Computed properties of CaCdNH (P63mc)

This crystal was built from CaCdPH (P63mc) by replacing P by N.

Structure relaxed by r2SCAN in our DFT code. Also run on that structure: G0W0@HSE06 (VASP). Relaxed separately: PBEsol (VASP) and the machine-learned potential SevenNet-0.

Computing times, on virtual CPUs of a shared AMD EPYC server
Method | k-points | One run
r2SCAN (our DFT code) | 7×7×3 | 25 s on 1 CPU
PBEsol (VASP) | 7×7×3 | not given
GLLB-SC (GPAW) | 7×7×3 | not given
MS-B86bl (VASP) | 7×7×3 | not given
B3PW91 (VASP) | 4×4×2 | not given
HSE06 (our DFT code) | 4×4×2 | 41 s on 1 CPU
G0W0@HSE06 (VASP) | 4×4×1 | not given
evGW0@PBEsol (VASP) | 4×4×1 | not given
SevenNet-0 | n/a | under 1 s on 1 CPU
One run is the wall time to compute the 8-atom cell from scratch, at fixed geometry with those k-points, plus any analysis of its bands, orbitals and charges, which differs between methods.

The cell's proportions changed by 32% as it relaxed. The G0W0@HSE06 k-mesh misses a band edge, which was reached by a step of 0.19 eV along the r2SCAN bands.

data_CaCdNH
_symmetry_space_group_name_H-M 'P63mc'
_symmetry_Int_Tables_number 186
_cell_length_a 3.562
_cell_length_b 3.562
_cell_length_c 10.904
_cell_angle_alpha 90
_cell_angle_beta 90
_cell_angle_gamma 120
loop_
_atom_site_label
_atom_site_fract_x
_atom_site_fract_y
_atom_site_fract_z
H1 0 0 0.0784
N1 0.3333 0.6667 0.3489
Ca1 0.6667 0.3333 0.457
Cd1 0 0 0.2468

Ca has 3 N at 2.37 Å; Cd has 1 H at 1.84 and 3 N at 2.34 Å.

Band gap (eV): r2SCAN gives 1.48, G0W0@HSE06 gives 2.28, PBEsol gives 1.12
Formation energy (eV/atom): r2SCAN gives −0.439, PBEsol gives −0.396, SevenNet-0 gives −0.294
Volume per atom (Å³): r2SCAN gives 14.98, PBEsol gives 14.65, SevenNet-0 gives 15.62
Mean static permittivity: r2SCAN gives 11.7, PBEsol gives 12.2
Bulk modulus (GPa): PBEsol gives 65, SevenNet-0 gives 52
Harmonic-mean electron mass (m_e): r2SCAN gives 0.253, PBEsol gives 0.231

In r2SCAN the gap is indirect; the valence edge is mainly N p; the conduction edge is mainly Cd s and N s. The self-consistent evGW0@PBEsol in the program VASP gives a band gap of 1.98 eV.

At 0 K, r2SCAN finds no imaginary vibration at the zone centre.